NaCoGeO4 (P6222)

The starting structure is that of LiAlSiO4 (P6222), with Al replaced by Co, Si replaced by Ge, and Li replaced by Na.

Method
VASP relaxed the atoms and the lattice in PBE+U, with PBE PAW potentials (O, Na_pv, Co, Ge_d), a 520 eV cutoff, Gaussian smearing of 0.05 eV, U = 3.32 eV on Co d and 4×4×2 k-points along the computed cell's own vectors. r2SCAN was run once at that geometry, with no U, from the same starting spins. The spins are collinear and spin–orbit coupling is left out, so no moment has an orbital part. An atom's moment is the part within a sphere round it, so the atoms' moments needn't add up to the cell's. In a test, such moments on V to Ni lay typically 0.2 to 0.4 μB from measured ordered moments. In a test, a search of spin orders like the one below ended with antiparallel spins for three in four known antiferromagnets, and with parallel ones for seven in eight ferromagnets.

Computing times, on virtual CPUs of a shared Intel Xeon server
Method | k-points | Work | Runs | Total CPU time
PBE+U (VASP) | 4×4×2 | 1 cell of 21 atoms, relaxed | 15 | 2.8 h
r2SCAN (VASP) | 4×4×2 | 1 cell of 21 atoms, fixed geometry | 1 | 56 min
A total includes any relaxation, mostly from another method's geometry, and further runs for band edges, spin states, other properties or references, whose cells and meshes can differ.

A machine-learned potential finds that the relaxed structure, once disturbed, distorts and gains about 10 meV per atom or more. The atoms moved far, or the cell changed much in shape, as it relaxed. So its bonds may not be those of the starting structure. The PBE+U formation energy is against the pure elements, each relaxed by the same method but with no U on Co. It includes the fitted corrections of Wang et al. (2021) that the Materials Project uses: −0.687 eV for each O and −1.638 eV for each Co. In a test on known compounds, such values lay typically 0.05 eV per atom from measured enthalpies, and over 0.18 in one case of ten. It doesn't show whether the crystal is stable against other compounds.

Structure
The crystal is hexagonal (P6222). Its 21-atom cell in extended XYZ format, in Å:
21
Lattice="6.0154 0 0 -3.0077 5.2095 0 0 0 10.3846" pbc="T T T"
O 3.126 3.111 2.717
O 1.758 1.152 9.64
O 4.138 0.947 6.179
O -0.119 2.099 2.717
O 1.249 4.057 9.64
O -1.131 4.263 6.179
O 0.119 2.099 7.667
O -1.249 4.057 0.744
O 1.131 4.263 4.206
O 2.889 3.111 7.667
O 4.257 1.152 0.744
O 1.877 0.947 4.206
Na 0 0 5.192
Na 0 0 1.731
Na 0 0 8.654
Co 3.008 0 0
Co -1.504 2.605 6.923
Co 1.504 2.605 3.462
Ge 3.008 0 5.192
Ge -1.504 2.605 1.731
Ge 1.504 2.605 8.654

Spin moments in μB, in the same order of atoms:
PBE+U: −0.15 0.18 0.15 −0.15 0.18 0.15 0.18 0.15 −0.15 0.18 0.15 −0.15 0.00 0.00 0.00 3.06 3.06 −3.04 0.00 0.00 0.05
r2SCAN: −0.17 0.19 0.17 −0.17 0.19 0.17 0.19 0.17 −0.17 0.19 0.17 −0.17 0.00 0.00 0.00 3.01 3.01 −3.00 0.00 0.00 0.05

Results
Net spin moment of the 21-atom cell: PBE+U gives 4.00 μB, r2SCAN gives 4.00 μB
Formation energy: PBE+U gives −1.757 eV/atom
Volume: PBE+U gives 15.50 Å³ per atom

In PBE+U the state given has antiparallel spins that don't cancel, and a gap at the computed k-points. Its spins started with sizes of 4 μB on Co. The crystal was first relaxed from a start with parallel spins, and one other pattern of signs was then tried at that geometry. That lay 19 meV per atom of Co below the first state, so it was relaxed in its turn and is the one given. The first had parallel spins, with a net moment of 12.00 μB for this cell. An order that wasn't tried may lie lower. The same was done from low starting moments on Co, which ended 14 meV per atom higher, with up to 1.9 μB on Co. The relaxation kept the symmetry of the atoms and their starting spins. Any distortions of under 0.02 Å were then averaged out.